Relaxed structures: NbRuRhAl

In NbRuRhAl, every Nb atom was replaced by Mo, Ta or W. Each began in the structure of NbRuRhAl, and the atoms and the lattice relaxed within its symmetry.

MoRuRhAl (P4mm), relaxed in PBEsol:
{"group": "P4mm", "cell": {"a": 2.842, "c": 6.805}, "sites": [["Al", "1a", 0, 0, 0.999], ["Mo", "1a", 0, 0, 0.5061], ["Rh", "1b", 0.5, 0.5, 0.2318], ["Ru", "1b", 0.5, 0.5, 0.7631]]}

WRuRhAl (P4mm), relaxed in PBEsol:
{"group": "P4mm", "cell": {"a": 2.848, "c": 6.82}, "sites": [["Al", "1a", 0, 0, 0.9978], ["Rh", "1b", 0.5, 0.5, 0.2328], ["Ru", "1b", 0.5, 0.5, 0.7636], ["W", "1a", 0, 0, 0.5058]]}

MoRuRhAl (P4mm), held on the lattice of NbRuRhAl, relaxed in r2SCAN:
{"group": "P4mm", "cell": {"a": 3.007, "c": 6.434}, "sites": [["Al", "1a", 0, 0, 0.9977], ["Mo", "1a", 0, 0, 0.5078], ["Rh", "1b", 0.5, 0.5, 0.2296], ["Ru", "1b", 0.5, 0.5, 0.7649]]}

MoRuRhAl (P4mm), held on the lattice of NbRuRhAl, relaxed in PBEsol:
{"group": "P4mm", "cell": {"a": 2.992, "c": 6.409}, "sites": [["Al", "1a", 0, 0, 0.9979], ["Mo", "1a", 0, 0, 0.5072], ["Rh", "1b", 0.5, 0.5, 0.2307], ["Ru", "1b", 0.5, 0.5, 0.7642]]}
